Computed properties of Pt10In5Ga (P2/m)

This crystal was derived from Pt5Al3 (Pbam) by replacing Al by Ga, then replacing 83.3% of the Ga by In in an ordered pattern.

Method
The DFT code relaxed the cell in r2SCAN, with the DFT code's soft PAW datasets, plane waves to 500 eV, Gaussian smearing of 0.1 eV. A copy was also relaxed with the hybrid HSE06 and PBEsol.

Computing times, on virtual CPUs of a shared AMD EPYC server
Method | k-points | One run
r2SCAN | 6×3×8 | 2.1 min on 2 CPUs
PBEsol | 6×3×8 | 1.7 min on 1 CPU
HSE06 | 6×3×8 | 69 s on 12 CPUs
One run is the wall time to compute the 16-atom cell from scratch, at fixed geometry with those k-points, plus any analysis of its bands, orbitals and charges, which differs between methods.

HSE06 tends to make a metal's bands too wide and its moments too large, so a GGA is often nearer to measurement. The density of states is a broadened average over interpolated bands, and can be 20% or more from the value at the Fermi level itself.

Structure
Monoclinic, P2/m (No. 10), with a = 5.690 Å, b = 4.126 Å, c = 11.303 Å, β = 91.5°
Ga 1c (0, 0, 1/2)
In 1d (1/2, 0, 0), 2n (0.803, 1/2, 0.1448), 2n (0.311, 1/2, 0.3596)
Pt 1a (0, 0, 0), 1g (1/2, 0, 1/2), 2m (0.038, 0, 0.2686), 2m (0.542, 0, 0.2446), 2n (0.200, 1/2, 0.5993), 2n (0.276, 1/2, 0.1127)

Properties
Formation energy (eV/atom): r2SCAN gives −0.516, HSE06 gives −0.633, PBEsol gives −0.448
Volume per atom (Å³): r2SCAN gives 16.58, HSE06 gives 16.51, PBEsol gives 16.30
Bulk modulus (GPa): r2SCAN gives 184, PBEsol gives 194
Density of states within 0.4 eV of E_F (states/eV per atom): r2SCAN gives 0.30, HSE06 gives 0.25, PBEsol gives 0.32
Shear modulus (GPa): r2SCAN gives 41, PBEsol gives 45
Debye temperature from elasticity (K): r2SCAN gives 209, PBEsol gives 219

It has no band gap in r2SCAN. It has none in HSE06 either.

Stability
At 0 K, PBEsol finds no imaginary vibration at the zone centre.